Relaxed structures: W3Ru3AlSi2

Hydrostatic pressure was applied to W3Ru3AlSi2. The atoms and the lattice relaxed at each pressure.

W3Ru3AlSi2 (P-62m), at 2 GPa, relaxed in PBE (VASP):
{"group": "P-62m", "cell": {"a": 6.136, "c": 3.983}, "sites": [["Al", "1b", 0, 0, 0.5], ["Ru", "3f", 0, 0.2579, 0], ["Si", "2c", "1/3", "2/3", 0], ["W", "3g", 0, 0.5516, 0.5]]}

W3Ru3AlSi2 (P-62m), at 4 GPa, relaxed in PBE (VASP):
{"group": "P-62m", "cell": {"a": 6.123, "c": 3.968}, "sites": [["Al", "1b", 0, 0, 0.5], ["Ru", "3f", 0, 0.2576, 0], ["Si", "2c", "1/3", "2/3", 0], ["W", "3g", 0, 0.5527, 0.5]]}

W3Ru3AlSi2 (P-62m), at 8 GPa, relaxed in PBE (VASP):
{"group": "P-62m", "cell": {"a": 6.098, "c": 3.939}, "sites": [["Al", "1b", 0, 0, 0.5], ["Ru", "3f", 0, 0.2568, 0], ["Si", "2c", "1/3", "2/3", 0], ["W", "3g", 0, 0.5549, 0.5]]}
